Crystal record: Pb3Fe2Si4O14 (P321)

The starting structure is that of Pb3Ga2Ge4O14 (P321), with Ga replaced by Fe, and Ge replaced by Si.

Method
VASP relaxed the atoms and the lattice in PBE+U, with PBE PAW potentials (O, Si, Fe_pv, Pb_d), a 520 eV cutoff, Gaussian smearing of 0.05 eV, U = 5.3 eV on Fe d and 3×3×5 k-points along the computed cell's own vectors. r2SCAN was run once at that geometry, with no U, from the same starting spins. The spins are collinear and spin–orbit coupling is left out, so no moment has an orbital part. An atom's moment is the part within a sphere round it, so the atoms' moments needn't add up to the cell's. In a test, such moments on V to Ni lay typically 0.2 to 0.4 μB from measured ordered moments. In a test, a search of spin orders like the one below ended with antiparallel spins for three in four known antiferromagnets, and with parallel ones for seven in eight ferromagnets.

Computing times, on virtual CPUs of a shared server
Method | k-points | Work | Runs | Total CPU time
PBE+U (VASP) | 3×3×5 | 1 cell of 23 atoms, relaxed | 4 | 53 min
r2SCAN (VASP) | 3×3×5 | 1 cell of 23 atoms, fixed geometry | 1 | 27 min
A total includes any relaxation, mostly from another method's geometry, and further runs for band edges, spin states, other properties or references, whose cells and meshes can differ.

A machine-learned potential finds that the relaxed structure, once disturbed, distorts and gains about 7 meV per atom or more. The PBE+U formation energy is against the pure elements, each relaxed by the same method but with no U on Fe. It includes the fitted corrections of Wang et al. (2021) that the Materials Project uses: −0.687 eV for each O and −2.256 eV for each Fe. In a test on known compounds, such values lay typically 0.05 eV per atom from measured enthalpies, and over 0.18 in one case of ten. It doesn't show whether the crystal is stable against other compounds.

Structure
The crystal is trigonal (P321). Its 23-atom cell in JSON:
{"lattice_angstrom": [[8.5933, 0.0, 0.0], [-4.2967, 7.4421, 0.0], [0.0, 0.0, 4.6495]], "species": ["O", "O", "O", "O", "O", "O", "O", "O", "O", "O", "O", "O", "O", "O", "Si", "Si", "Si", "Si", "Fe", "Fe", "Pb", "Pb", "Pb"], "fractional": [[0.6667, 0.3333, 0.8732], [0.5697, 0.7279, 0.6437], [0.2721, 0.8419, 0.6437], [0.8049, 0.9032, 0.231], [0.0984, 0.1951, 0.231], [0.8419, 0.2721, 0.3563], [0.9016, 0.0968, 0.769], [0.4303, 0.1581, 0.3563], [0.7279, 0.5697, 0.3563], [0.0968, 0.9016, 0.231], [0.9032, 0.8049, 0.769], [0.1581, 0.4303, 0.6437], [0.3333, 0.6667, 0.1268], [0.1951, 0.0984, 0.769], [0.242, 0.0, 0.5], [0.0, 0.0, 0.0], [0.0, 0.242, 0.5], [0.758, 0.758, 0.5], [0.6667, 0.3333, 0.4837], [0.3333, 0.6667, 0.5163], [0.5997, 0.0, 0.0], [0.0, 0.5997, 0.0], [0.4003, 0.4003, 0.0]]}

Spin moments in μB, in the same order of atoms:
PBE+U: 0.26 −0.10 −0.10 0.00 0.00 0.10 0.00 0.10 0.10 0.00 0.00 −0.10 −0.26 0.00 0.00 0.00 0.00 0.00 4.19 −4.19 0.00 0.00 0.00
r2SCAN: 0.35 −0.13 −0.13 0.00 0.00 0.13 0.00 0.13 0.13 0.00 0.00 −0.13 −0.35 0.00 0.00 0.00 0.00 0.00 3.98 −3.98 0.00 0.00 0.00

Results
Net spin moment of the 23-atom cell: PBE+U gives 0.00 μB, r2SCAN gives 0.00 μB
Formation energy: PBE+U gives −2.403 eV/atom
Volume: PBE+U gives 12.93 Å³ per atom

In PBE+U the state given has antiparallel spins that cancel, and a gap at the computed k-points. Its spins started with sizes of 5 μB on Fe. The crystal was first relaxed from a start with parallel spins, and one other pattern of signs was then tried at that geometry. That lay 1 meV per atom of Fe below the first state, so it was relaxed in its turn and is the one given. The first had parallel spins, with a net moment of 10.00 μB for this cell. So small a difference leaves the true order open. The relaxation kept the symmetry of the atoms and their starting spins. Any distortions of under 0.02 Å were then averaged out.